La2NiVO6 (P4/mmm)

This crystal was modelled from La2TiVO6 (P4/mmm; itself made from LaTiO3 by substitution) by replacing Ti by Ni.

PBE: plane-wave DFT (VASP), gave the structure
MACE-MPA-0: machine-learned potential, relaxed for itself

Computing times, on virtual CPUs of a shared server
Method | k-points | One run
PBE (VASP) | 8×8×4 | 2.7 min on 16 CPUs
MACE-MPA-0 | n/a | 1 s on 1 CPU
One run is the wall time to compute the 10-atom cell from scratch, at fixed geometry with those k-points, plus any analysis of its bands, orbitals and charges, which differs between methods.

A machine-learned potential finds that this structure, once disturbed, distorts and gains at least 80 meV per atom. The density of states is a broadened average over interpolated bands, and can be 20% or more from the value at the Fermi level itself. PBE often misses the gap of magnetic compounds like this one. The spins were started parallel, and another order may lie lower.

The crystal is tetragonal (P4/mmm). Its primitive cell in POSCAR format:
La2NiVO6
1.0
3.8463 0 0
0 3.8463 0
0 0 7.9411
O Ni V La
6 1 1 2
Direct
0.5 0.5 0.7452
0 0.5 0
0.5 0 0
0.5 0.5 0.2548
0 0.5 0.5
0.5 0 0.5
0.5 0.5 0
0.5 0.5 0.5
0 0 0.7699
0 0 0.2301

Formation energy (eV/atom): PBE gives −2.583
Spin moment per atom (μB): PBE gives 0.22
Volume per atom (Å³): PBE gives 11.75, MACE-MPA-0 gives 12.08
Density of states at E_F (states/eV per atom): PBE gives 0.35

It has no band gap in PBE, and the states at the Fermi level are mainly V d and Ni d. With 11×11×5 k-points in place of 8×8×4, PBE gives a spin moment per atom of 0.19 μB.

At 0 K, MACE-MPA-0 finds it unstable, with imaginary vibration at the zone centre (down to 57i cm⁻¹).